Relaxed structures: Li2CuCl3

In Li2CuCl3, every Li atom was replaced by Na, In or Au. Each began in the structure of Li2CuCl3, and the atoms and the lattice relaxed within its symmetry.

Li2CuCl3 (P-3m1), unstable to distortion according to a learned potential, relaxed in PBEsol (GPAW):
{"group": "P-3m1", "cell": {"a": 3.602, "c": 8.665}, "sites": [["Cl", "1a", 0, 0, 0], ["Cl", "2d", "1/3", "2/3", 0.3383], ["Cu", "1b", 0, 0, 0.5], ["Li", "2d", "1/3", "2/3", 0.8318]]}

Na2CuCl3 (P-3m1), unstable to distortion according to a learned potential, relaxed in PBEsol (GPAW):
{"group": "P-3m1", "cell": {"a": 3.814, "c": 9.27}, "sites": [["Cl", "1a", 0, 0, 0], ["Cl", "2d", "1/3", "2/3", 0.3604], ["Cu", "1b", 0, 0, 0.5], ["Na", "2d", "1/3", "2/3", 0.8205]]}

Au2CuCl3 (P-3m1), unstable to distortion according to a learned potential, relaxed in PBEsol (GPAW):
{"group": "P-3m1", "cell": {"a": 3.395, "c": 10.923}, "sites": [["Au", "2d", "1/3", "2/3", 0.8251], ["Cl", "1a", 0, 0, 0], ["Cl", "2d", "1/3", "2/3", 0.366], ["Cu", "1b", 0, 0, 0.5]]}

In2CuCl3 (P-3m1), held on the lattice of Li2CuCl3, relaxed in PBEsol (GPAW):
{"group": "P-3m1", "cell": {"a": 3.602, "c": 8.665}, "sites": [["Cl", "1a", 0, 0, 0], ["Cl", "2d", "1/3", "2/3", 0.3823], ["Cu", "1b", 0, 0, 0.5], ["In", "2d", "1/3", "2/3", 0.8101]]}
